Cd4ZnS2Te3 (R3m)

The starting structure is that of CdTe (F-43m), with 1/5 of the Cd replaced by Zn and 2/5 of the Te replaced by S in one ordered arrangement.

Method
PBE: plane-wave DFT (VASP), gave the structure
PET-OMat-S: machine-learned potential, relaxed for itself
SCAN: meta-GGA DFT (VASP), at the PBE geometry

Computing times, on virtual CPUs of a shared server
Method | k-points | One run
PBE (VASP) | 6×6×6 | 3.7 min on 1 CPU
SCAN (VASP) | 6×6×6 | 18 min on 6 CPUs
PET-OMat-S | n/a | under 1 s on 1 CPU
One run is the wall time to compute the 10-atom cell from scratch, at fixed geometry with those k-points, plus any analysis of its bands, orbitals and charges, which differs between methods.

Spin-orbit coupling is left out of the properties listed below, though the crystal holds Te. The formation energy's elemental references include the S8 molecule.

Structure
The crystal is trigonal, R3m (No. 160, hexagonal axes), with a = 4.421 Å, c = 54.290 Å. Its sites are S 3a (0, 0, 0.4528), 3a (0, 0, 0.8467); Zn 3a (0, 0, 0.0020); Cd 3a (0, 0, 0.4056), 3a (0, 0, 0.7993), 3a (0, 0, 0.1933), 3a (0, 0, 0.6005); Te 3a (0, 0, 0.0511), 3a (0, 0, 0.2459), 3a (0, 0, 0.6528). Zn has 4 Te at 2.67 to 2.69 Å.

Properties
Band gap (eV): PBE gives 0.12, SCAN gives 0.39
Formation energy (eV/atom): PBE gives −0.491, PET-OMat-S gives −0.502
Volume per atom (Å³): PBE gives 30.64, PET-OMat-S gives 30.71
Bulk modulus (GPa): PET-OMat-S gives 41
Harmonic-mean electron mass (m_e): SCAN gives 0.086
Harmonic-mean hole mass (m_e): SCAN gives 0.20

The PBE gap is so narrow that the bands may be crossed or inverted.

Stability
At 0 K, PET-OMat-S finds no imaginary vibration in a supercell of 40 atoms.